Relaxed structures: EuPd2Si2

Films of EuPd2Si2 with (100) faces were cut to different thicknesses. Each has the bulk's composition, and bare surfaces. Indices refer to the conventional cell of the ordered crystal (I4/mmm). The in-plane lattice was held at the bulk's, and all atoms relaxed.

EuPd2Si2 (I4/mmm), spin-polarized, relaxed in PBEsol (VASP):
{"group": "I4/mmm", "cell": {"a": 4.163, "c": 9.95}, "sites": [["Eu", "2a", 0, 0, 0], ["Pd", "4d", 0, 0.5, 0.25], ["Si", "4e", 0, 0, 0.3802]]}

The (100) surface of EuPd2Si2 (I4/mmm), 4.2 Å film, spin-polarized, relaxed in PBEsol (VASP):
10
Lattice="9.9498 0 0 0 4.1627 0 0 0 15.0814" pbc="T T F"
Si 1.196 2.081 6.408
Si 8.753 2.081 6.408
Eu 4.975 2.081 6.562
Pd 2.325 0 6.677
Pd 7.624 0 6.677
Pd 2.65 2.081 8.404
Pd 7.3 2.081 8.404
Eu 0 0 8.519
Si 3.779 0 8.673
Si 6.171 0 8.673
